Relaxed structures: Pd3Ni3GeSi2

In Pd3Ni3GeSi2, every Ni atom was replaced by Ir or Pt. Each began in the structure of Pd3Ni3GeSi2, and the atoms and the lattice relaxed within its symmetry.

Pd3Ni3GeSi2 (P-6), relaxed in r2SCAN (our DFT code):
{"group": "P-6", "cell": {"a": 6.159, "c": 3.493}, "sites": [["Ge", "1a", 0, 0, 0], ["Ni", "3j", 0.417, 0.0836, 0], ["Pd", "3k", 0.0739, 0.7214, 0.5], ["Si", "1c", "1/3", "2/3", 0], ["Si", "1f", "2/3", "1/3", 0.5]]}

Pd3Ni3GeSi2 (P-6), relaxed in BEEF-vdW (VASP):
{"group": "P-6", "cell": {"a": 6.261, "c": 3.52}, "sites": [["Ge", "1a", 0, 0, 0], ["Ni", "3j", 0.4173, 0.0833, 0], ["Pd", "3k", 0.0746, 0.7224, 0.5], ["Si", "1c", "1/3", "2/3", 0], ["Si", "1f", "2/3", "1/3", 0.5]]}

Pd3Ni3GeSi2 (P-6), relaxed in LAK (VASP):
{"group": "P-6", "cell": {"a": 6.264, "c": 3.543}, "sites": [["Ge", "1a", 0, 0, 0], ["Ni", "3j", 0.4179, 0.0848, 0], ["Pd", "3k", 0.0748, 0.7208, 0.5], ["Si", "1c", "1/3", "2/3", 0], ["Si", "1f", "2/3", "1/3", 0.5]]}

Pd3Ir3GeSi2 (P-6), relaxed in r2SCAN (our DFT code):
{"group": "P-6", "cell": {"a": 6.343, "c": 3.724}, "sites": [["Ge", "1a", 0, 0, 0], ["Ir", "3j", 0.4095, 0.0728, 0], ["Pd", "3k", 0.0749, 0.7246, 0.5], ["Si", "1c", "1/3", "2/3", 0], ["Si", "1f", "2/3", "1/3", 0.5]]}

Pd3Ir3GeSi2 (P-6), relaxed in BEEF-vdW (VASP):
{"group": "P-6", "cell": {"a": 6.42, "c": 3.756}, "sites": [["Ge", "1a", 0, 0, 0], ["Ir", "3j", 0.4111, 0.0726, 0], ["Pd", "3k", 0.0757, 0.7272, 0.5], ["Si", "1c", "1/3", "2/3", 0], ["Si", "1f", "2/3", "1/3", 0.5]]}

Pd3Ir3GeSi2 (P-6), relaxed in LAK (VASP):
{"group": "P-6", "cell": {"a": 6.398, "c": 3.807}, "sites": [["Ge", "1a", 0, 0, 0], ["Ir", "3j", 0.4104, 0.0713, 0], ["Pd", "3k", 0.0743, 0.7263, 0.5], ["Si", "1c", "1/3", "2/3", 0], ["Si", "1f", "2/3", "1/3", 0.5]]}

Pd3Pt3GeSi2 (P-6), relaxed in r2SCAN (our DFT code):
{"group": "P-6", "cell": {"a": 6.487, "c": 3.626}, "sites": [["Ge", "1a", 0, 0, 0], ["Pd", "3k", 0.0711, 0.7186, 0.5], ["Pt", "3j", 0.4055, 0.0703, 0], ["Si", "1c", "1/3", "2/3", 0], ["Si", "1f", "2/3", "1/3", 0.5]]}

Pd3Pt3GeSi2 (P-6), relaxed in BEEF-vdW (VASP):
{"group": "P-6", "cell": {"a": 6.592, "c": 3.635}, "sites": [["Ge", "1a", 0, 0, 0], ["Pd", "3k", 0.0727, 0.72, 0.5], ["Pt", "3j", 0.4065, 0.0708, 0], ["Si", "1c", "1/3", "2/3", 0], ["Si", "1f", "2/3", "1/3", 0.5]]}

Pd3Pt3GeSi2 (P-6), relaxed in LAK (VASP):
{"group": "P-6", "cell": {"a": 6.544, "c": 3.713}, "sites": [["Ge", "1a", 0, 0, 0], ["Pd", "3k", 0.0734, 0.7193, 0.5], ["Pt", "3j", 0.4067, 0.0709, 0], ["Si", "1c", "1/3", "2/3", 0], ["Si", "1f", "2/3", "1/3", 0.5]]}

Pd3Ir3GeSi2 (P-6), held on the lattice of Pd3Ni3GeSi2, relaxed in r2SCAN (our DFT code):
{"group": "P-6", "cell": {"a": 6.159, "c": 3.493}, "sites": [["Ge", "1a", 0, 0, 0], ["Ir", "3j", 0.4099, 0.0721, 0], ["Pd", "3k", 0.0723, 0.7291, 0.5], ["Si", "1c", "1/3", "2/3", 0], ["Si", "1f", "2/3", "1/3", 0.5]]}

Pd3Ir3GeSi2 (P-6), held on the lattice of Pd3Ni3GeSi2, relaxed in PBEsol (our DFT code):
{"group": "P-6", "cell": {"a": 6.144, "c": 3.465}, "sites": [["Ge", "1a", 0, 0, 0], ["Ir", "3j", 0.4103, 0.0718, 0], ["Pd", "3k", 0.0713, 0.7299, 0.5], ["Si", "1c", "1/3", "2/3", 0], ["Si", "1f", "2/3", "1/3", 0.5]]}

Pd3Ir3GeSi2 (P-6), held on the lattice of Pd3Ni3GeSi2, relaxed in BEEF-vdW (VASP):
{"group": "P-6", "cell": {"a": 6.261, "c": 3.52}, "sites": [["Ge", "1a", 0, 0, 0], ["Ir", "3j", 0.4106, 0.0719, 0], ["Pd", "3k", 0.0728, 0.7301, 0.5], ["Si", "1c", "1/3", "2/3", 0], ["Si", "1f", "2/3", "1/3", 0.5]]}

Pd3Ir3GeSi2 (P-6), held on the lattice of Pd3Ni3GeSi2, relaxed in LAK (VASP):
{"group": "P-6", "cell": {"a": 6.262, "c": 3.545}, "sites": [["Ge", "1a", 0, 0, 0], ["Ir", "3j", 0.4105, 0.0722, 0], ["Pd", "3k", 0.0733, 0.7292, 0.5], ["Si", "1c", "1/3", "2/3", 0], ["Si", "1f", "2/3", "1/3", 0.5]]}
